Relaxed structures: GaAl3As3Sb

One point defect at a time was put into GaAl3As3Sb: As-on-Al antisite; Ga vacancy; As-on-Ga antisite. The perfect cell has 32 atoms. Its lattice was held, and the atoms relaxed.

A neutral As-on-Al antisite in GaAl3As3Sb (R3m), 32-atom cell, relaxed in r2SCAN (VASP):
32
Lattice="0 0 -10.04 0 9.4766 3.3467 8.207 -4.7383 3.3467" pbc="T T T"
Al 6.06 -1.216 -6.681
Al 1.977 5.856 -6.681
As 6.161 -1.186 -4.224
As 2.049 -1.15 -4.187
As 0.029 2.35 -4.187
As 2.053 5.929 -4.224
Sb 4.116 2.376 -4.142
Ga 4.096 -2.308 -3.436
Al 6.265 1.116 -3.364
Ga 0.05 4.701 -3.436
Al 4.099 4.868 -3.364
Al 8.184 -2.278 -3.309
Al 1.979 1.142 -3.298
Al 2.119 8.227 -3.309
As 6.215 1.021 -0.928
As 3.992 4.872 -0.928
As 2.058 1.188 -0.818
Sb 8.159 4.711 -0.809
Al 4.118 0.074 0.014
Al 2.123 3.529 0.014
Al 6.262 -3.566 0.06
As 5.974 3.449 0.068
Al 0.043 7.206 0.06
As 6.163 -3.526 2.515
As 4.079 0.013 2.495
Sb 8.194 0.019 2.505
As 2.051 3.526 2.495
As 0.028 7.1 2.515
Sb 4.113 7.087 2.505
As 6.204 3.582 2.688
Ga 4.11 2.373 3.304
Ga 8.19 4.728 6.622

A neutral As-on-Al antisite in GaAl3As3Sb (R3m), 32-atom cell, relaxed in PBEsol (VASP):
32
Lattice="0 0 -10.0369 0 9.4715 3.3456 8.2025 -4.7357 3.3456" pbc="T T T"
Al 6.051 -1.216 -6.682
Al 1.973 5.849 -6.682
As 2.054 -1.151 -4.188
As 6.152 -1.187 -4.222
As 0.03 2.354 -4.188
As 2.048 5.921 -4.222
Sb 4.114 2.375 -4.137
Ga 4.094 -2.304 -3.428
Al 6.264 1.117 -3.363
Ga 0.052 4.697 -3.428
Al 4.099 4.867 -3.363
Al 8.178 -2.276 -3.311
Al 1.976 1.141 -3.295
Al 2.117 8.22 -3.311
As 6.218 1.031 -0.919
As 4.002 4.869 -0.919
As 2.049 1.183 -0.814
Sb 8.154 4.707 -0.809
Al 4.116 0.079 0.013
Al 2.127 3.525 0.013
Al 6.259 -3.564 0.053
As 5.969 3.446 0.066
Al 0.043 7.203 0.053
As 6.165 -3.528 2.51
As 4.073 0.02 2.495
Sb 8.191 0.016 2.507
As 2.054 3.517 2.495
As 0.027 7.103 2.51
Sb 4.109 7.086 2.507
As 6.192 3.575 2.669
Ga 4.108 2.372 3.308
Ga 8.183 4.724 6.623

A neutral Ga vacancy in GaAl3As3Sb (R3m), 32-atom cell, relaxed in r2SCAN (VASP):
{"group": "R3m", "cell": {"a": 16.414, "c": 10.04}, "sites": [["Al", "9b", 0.0837, 0.1675, 0.6755], ["Al", "9b", 0.1577, 0.0789, 0.3214], ["Al", "18c", 0.0881, 0.4123, 0.6617], ["As", "9b", 0.0814, 0.1629, 0.4216], ["As", "9b", 0.1637, 0.0818, 0.0709], ["As", "18c", 0.0842, 0.4163, 0.4157], ["Ga", "9b", 0.0019, 0.501, 0.006], ["Sb", "3a", 0, 0, 0.8096], ["Sb", "9b", 0.0005, 0.5002, 0.7443]]}

A neutral Ga vacancy in GaAl3As3Sb (R3m), 32-atom cell, relaxed in PBEsol (VASP):
{"group": "R3m", "cell": {"a": 16.405, "c": 10.037}, "sites": [["Al", "9b", 0.0786, 0.1572, 0.6803], ["Al", "9b", 0.1655, 0.0828, 0.3224], ["Al", "18c", 0.01, 0.254, 0.0046], ["As", "9b", 0.0791, 0.1582, 0.9327], ["As", "9b", 0.1627, 0.0814, 0.5775], ["As", "18c", 0.0015, 0.2505, 0.251], ["Ga", "9b", 0.168, 0.336, 0.328], ["Sb", "3a", 0, 0, 0.1797], ["Sb", "9b", 0.1668, 0.3336, 0.5902]]}

A neutral As-on-Ga antisite in GaAl3As3Sb (R3m), 32-atom cell, relaxed in r2SCAN (VASP):
{"group": "R3m", "cell": {"a": 16.414, "c": 10.04}, "sites": [["Al", "9b", 0.0869, 0.1739, 0.6657], ["Al", "9b", 0.1619, 0.081, 0.3308], ["Al", "18c", 0.0838, 0.4101, 0.6612], ["As", "3a", 0, 0, 0.0205], ["As", "9b", 0.0825, 0.165, 0.4178], ["As", "9b", 0.1801, 0.0901, 0.0847], ["As", "18c", 0.0845, 0.416, 0.4156], ["Ga", "9b", 0.0014, 0.5007, 0.007], ["Sb", "3a", 0, 0, 0.7542], ["Sb", "9b", 0.0019, 0.5009, 0.7488]]}

A neutral As-on-Ga antisite in GaAl3As3Sb (R3m), 32-atom cell, relaxed in PBEsol (VASP):
{"group": "R3m", "cell": {"a": 16.405, "c": 10.037}, "sites": [["Al", "9b", 0.0809, 0.1618, 0.6689], ["Al", "9b", 0.174, 0.087, 0.334], ["Al", "18c", 0.0069, 0.2564, 0.0056], ["As", "3a", 0, 0, 0.9797], ["As", "9b", 0.0895, 0.179, 0.9153], ["As", "9b", 0.1652, 0.0826, 0.5819], ["As", "18c", 0.0021, 0.2509, 0.2513], ["Ga", "9b", 0.1676, 0.3351, 0.3263], ["Sb", "3a", 0, 0, 0.246], ["Sb", "9b", 0.1676, 0.3352, 0.5844]]}
